Relaxed structures: Ba3Pb3V4S16

In Ba3Pb3V4S16, every V atom was replaced by P, Nb or Ta. Each began in the structure of Ba3Pb3V4S16, and the atoms and the lattice relaxed within its symmetry.

Ba3Pb3P4S16 (C2/m), held on the lattice of Ba3Pb3V4S16, relaxed in PBEsol (GPAW):
{"group": "C2/m", "cell": {"a": 17.435, "b": 6.581, "c": 11.754, "beta": 106.06}, "sites": [["Ba", "2d", 0, 0.5, 0.5], ["Ba", "4i", 0.18, 0, 0.403], ["P", "4i", 0.0958, 0.5, 0.2124], ["P", "4i", 0.119, 0, 0.7051], ["Pb", "2a", 0, 0, 0], ["Pb", "4i", 0.175, 0.5, 0.9649], ["S", "4i", 0.002, 0, 0.3446], ["S", "4i", 0.0214, 0.5, 0.8002], ["S", "4i", 0.1507, 0.5, 0.3907], ["S", "4i", 0.153, 0, 0.8938], ["S", "8j", 0.1347, 0.2521, 0.134], ["S", "8j", 0.1601, 0.2543, 0.6421]]}
